Computed properties of La2NiCuGe4 (Amm2)

The starting structure is a calculated one from the Open Quantum Materials Database.

PBEsol: plane-wave DFT (VASP), gave the structure
SevenNet-0: machine-learned potential, relaxed for itself

Computing times, on virtual CPUs of a shared Intel Xeon server
Method | k-points | One run
PBEsol (VASP) | 8×8×8 | 2.6 min on 12 CPUs
mBEEF (VASP) | 8×8×8 | 11 min on 8 CPUs
SevenNet-0 | n/a | under 1 s on 1 CPU
One run is the wall time to compute the 8-atom cell from scratch, at fixed geometry with those k-points, plus any analysis of its bands, orbitals and charges, which differs between methods.

The properties listed below are for a state with no moment on Ni. The density of states is a broadened average over interpolated bands, and can be 20% or more from the value at the Fermi level itself.

Property | Method and value
Formation energy (eV/atom) | PBEsol gives −0.758, SevenNet-0 gives −0.736
Volume per atom (Å³) | PBEsol gives 19.13, SevenNet-0 gives 20.03
Bulk modulus (GPa) | SevenNet-0 gives 92
Density of states at E_F (states/eV per atom) | PBEsol gives 0.35

It has no band gap in PBEsol.

At 0 K, SevenNet-0 finds no imaginary vibration in a supercell of 32 atoms.

The crystal is orthorhombic (Amm2). Its primitive cell in POSCAR format:
La2NiCuGe4
1.0
-4.2306 0 0
0 4.2843 0
0 -2.1421 -8.4432
Ni Cu Ge La
1 1 4 2
Direct
0 0.7926 0.5852
0.5 0.4316 0.8631
0 0.356 0.712
0 0.6538 0.3077
0.5 0.5714 0.1427
0.5 0.8569 0.7139
0 0.9995 0.9989
0.5 0.2147 0.4295